Relaxed structures: CaO2

The outermost plane of Ca on both faces of a (001) film of CaO2 was replaced by Mg, Sr or Ba. The film has 18 atoms in its cell. They relaxed, at the in-plane lattice that an earlier step gave it.

A (001) film of CaO2, about 14 Å thick, relaxed in PBEsol:
18
Lattice="3.9805 0 0 0 4.1448 0 0 0 24.3863" pbc="T T F"
O 0 0.743 6.503
O 0 3.402 6.503
Ca 1.99 2.072 6.609
Ca 0 0 8.751
O 1.99 1.333 8.795
O 1.99 2.812 8.795
O 0 0.741 11.051
Ca 1.99 2.072 11.071
O 0 3.404 11.051
Ca 0 0 13.315
O 1.99 1.332 13.335
O 1.99 2.813 13.335
O 0 0.74 15.592
Ca 1.99 2.072 15.635
O 0 3.405 15.592
Ca 0 0 17.777
O 1.99 1.33 17.883
O 1.99 2.815 17.883

A (001) film of CaO2, about 14 Å thick, relaxed in r2SCAN:
18
Lattice="3.9805 0 0 0 4.1448 0 0 0 24.3863" pbc="T T F"
O 0 0.746 6.466
O 0 3.399 6.466
Ca 1.99 2.072 6.565
Ca 0 0 8.732
O 1.99 1.329 8.772
O 1.99 2.816 8.772
O 0 0.744 11.044
O 0 3.401 11.044
Ca 1.99 2.072 11.062
Ca 0 0 13.324
O 1.99 1.328 13.342
O 1.99 2.817 13.342
O 0 0.743 15.614
O 0 3.401 15.614
Ca 1.99 2.072 15.654
Ca 0 0 17.821
O 1.99 1.326 17.921
O 1.99 2.818 17.921

A (001) film of CaO2, about 14 Å thick, with Mg for the outermost Ca, relaxed in PBEsol:
18
Lattice="3.9805 0 0 0 4.1448 0 0 0 24.3798" pbc="T T F"
O 0 0.759 6.582
O 0 3.386 6.582
Mg 1.99 2.072 6.816
Ca 0 0 8.758
O 1.99 1.327 8.773
O 1.99 2.818 8.773
O 0 0.741 11.057
Ca 1.99 2.072 11.061
O 0 3.404 11.057
Ca 0 0 13.319
O 1.99 1.332 13.323
O 1.99 2.813 13.323
O 0 0.745 15.607
Ca 1.99 2.072 15.621
O 0 3.4 15.607
Mg 0 0 17.564
O 1.99 1.313 17.798
O 1.99 2.832 17.798

A (001) film of CaO2, about 14 Å thick, with Mg for the outermost Ca, relaxed in r2SCAN:
18
Lattice="3.9805 0 0 0 4.1448 0 0 0 24.3798" pbc="T T F"
O 0 0.766 6.558
O 0 3.379 6.558
Mg 1.99 2.072 6.794
Ca 0 0 8.739
O 1.99 1.325 8.748
O 1.99 2.82 8.748
O 0 0.744 11.05
O 0 3.4 11.05
Ca 1.99 2.072 11.052
Ca 0 0 13.328
O 1.99 1.328 13.33
O 1.99 2.817 13.33
O 0 0.748 15.632
Ca 1.99 2.072 15.641
O 0 3.397 15.632
Mg 0 0 17.586
O 1.99 1.307 17.822
O 1.99 2.838 17.822

A (001) film of CaO2, about 14 Å thick, with Sr for the outermost Ca, relaxed in PBEsol:
18
Lattice="3.9805 0 0 0 4.1448 0 0 0 24.3798" pbc="T T F"
O 0 0.729 6.447
O 0 3.415 6.447
Sr 1.99 2.072 6.455
Ca 0 0 8.754
O 1.99 1.332 8.8
O 1.99 2.813 8.8
O 0 0.74 11.045
O 0 3.404 11.045
Ca 1.99 2.072 11.067
Ca 0 0 13.313
O 1.99 1.332 13.335
O 1.99 2.813 13.335
O 0 0.741 15.579
Ca 1.99 2.072 15.626
O 0 3.404 15.579
Sr 0 0 17.925
O 1.99 1.343 17.933
O 1.99 2.802 17.933

A (001) film of CaO2, about 14 Å thick, with Sr for the outermost Ca, relaxed in r2SCAN:
18
Lattice="3.9805 0 0 0 4.1448 0 0 0 24.3798" pbc="T T F"
O 0 0.731 6.408
Sr 1.99 2.072 6.405
O 0 3.414 6.408
Ca 0 0 8.735
O 1.99 1.328 8.777
O 1.99 2.817 8.777
O 0 0.744 11.038
O 0 3.401 11.038
Ca 1.99 2.072 11.058
Ca 0 0 13.322
O 1.99 1.328 13.341
O 1.99 2.816 13.341
O 0 0.744 15.602
Ca 1.99 2.072 15.645
O 0 3.401 15.602
Sr 0 0 17.975
O 1.99 1.341 17.972
O 1.99 2.804 17.972

A (001) film of CaO2, about 14 Å thick, with Ba for the outermost Ca, relaxed in PBEsol:
18
Lattice="3.9805 0 0 0 4.1448 0 0 0 24.3798" pbc="T T F"
Ba 1.99 2.072 6.222
O 0 0.716 6.497
O 0 3.429 6.497
Ca 0 0 8.788
O 1.99 1.333 8.779
O 1.99 2.812 8.779
O 0 0.741 11.055
Ca 1.99 2.072 11.052
O 0 3.404 11.055
Ca 0 0 13.328
O 1.99 1.332 13.325
O 1.99 2.813 13.325
O 0 0.739 15.601
Ca 1.99 2.072 15.592
O 0 3.405 15.601
O 1.99 1.357 17.882
O 1.99 2.788 17.882
Ba 0 0 18.158

A (001) film of CaO2, about 14 Å thick, with Ba for the outermost Ca, relaxed in r2SCAN:
18
Lattice="3.9805 0 0 0 4.1448 0 0 0 24.3798" pbc="T T F"
Ba 1.99 2.072 6.148
O 0 0.717 6.469
O 0 3.428 6.469
Ca 0 0 8.773
O 1.99 1.33 8.754
O 1.99 2.815 8.754
O 0 0.744 11.05
Ca 1.99 2.072 11.042
O 0 3.401 11.05
Ca 0 0 13.338
O 1.99 1.328 13.33
O 1.99 2.816 13.33
O 0 0.743 15.625
Ca 1.99 2.072 15.607
O 0 3.402 15.625
O 1.99 1.355 17.911
O 1.99 2.79 17.911
Ba 0 0 18.232
